Relaxed structures: In3Al3PAs5

In In3Al3PAs5, every In atom was replaced by Ga or Sb. Each began in the structure of In3Al3PAs5, and the atoms and the lattice relaxed within its symmetry.

Ga3Al3PAs5 (P3m1), relaxed in PBE (VASP):
{"group": "P3m1", "cell": {"a": 4.021, "c": 19.854}, "sites": [["Al", "1a", 0, 0, 0.1642], ["Al", "1a", 0, 0, 0.5007], ["Al", "1a", 0, 0, 0.8373], ["As", "1a", 0, 0, 0.2897], ["As", "1a", 0, 0, 0.6262], ["As", "1c", "2/3", "1/3", 0.1221], ["As", "1c", "2/3", "1/3", 0.4587], ["As", "1c", "2/3", "1/3", 0.7951], ["Ga", "1c", "2/3", "1/3", 0.3331], ["Ga", "1c", "2/3", "1/3", 0.6696], ["Ga", "1c", "2/3", "1/3", 0.9963], ["P", "1a", 0, 0, 0.9581]]}

Ga3Al3PAs5 (P3m1), held on the lattice of In3Al3PAs5, relaxed in PBE (VASP):
{"group": "P3m1", "cell": {"a": 4.173, "c": 20.616}, "sites": [["Al", "1a", 0, 0, 0.1641], ["Al", "1a", 0, 0, 0.5007], ["Al", "1a", 0, 0, 0.8373], ["As", "1a", 0, 0, 0.2897], ["As", "1a", 0, 0, 0.6262], ["As", "1c", "2/3", "1/3", 0.1225], ["As", "1c", "2/3", "1/3", 0.459], ["As", "1c", "2/3", "1/3", 0.7955], ["Ga", "1c", "2/3", "1/3", 0.3329], ["Ga", "1c", "2/3", "1/3", 0.6695], ["Ga", "1c", "2/3", "1/3", 0.9963], ["P", "1a", 0, 0, 0.9574]]}
